Relaxed structures: HfZrSe2Te2

Sheets with different numbers of (100) layers were taken from layered HfZrSe2Te2, stacked as in the bulk. Indices refer to the conventional cell of the ordered crystal (P2/m). Each sheet stands free in vacuum, and its atoms and in-plane lattice relaxed.

HfZrSe2Te2 (P2/m), relaxed in PBE+D3(BJ) (GPAW):
{"group": "P2/m", "cell": {"a": 6.397, "b": 3.759, "c": 6.59, "beta": 91.72}, "sites": [["Hf", "1f", 0, 0.5, 0.5], ["Se", "2m", 0.2426, 0, 0.6733], ["Te", "2n", 0.2928, 0.5, 0.1786], ["Zr", "1a", 0, 0, 0]]}

A sheet of HfZrSe2Te2 (P2/m), 1 layer, relaxed in PBE+D3(BJ) (GPAW):
6
Lattice="3.7603 0 0 0 6.6273 0 0 0 16.7539" pbc="T T F"
Te 1.88 1.128 6.492
Se 0 4.424 6.833
Zr 0 0 8.377
Hf 1.88 3.314 8.377
Se 0 2.203 9.921
Te 1.88 5.5 10.262

A sheet of HfZrSe2Te2 (P2/m), 2 layers, relaxed in PBE+D3(BJ) (GPAW):
12
Lattice="3.7553 0 0 0 6.6058 0 0 0 23.164" pbc="T T F"
Te 1.878 1.127 6.476
Se 0 4.416 6.814
Zr 0 0.009 8.376
Hf 1.878 3.31 8.353
Se 0 2.21 9.914
Te 1.878 5.487 10.24
Te 1.878 1.316 12.924
Se 0 4.593 13.25
Zr 0 0.188 14.788
Hf 1.878 3.493 14.811
Se 0 2.387 16.35
Te 1.878 5.676 16.688
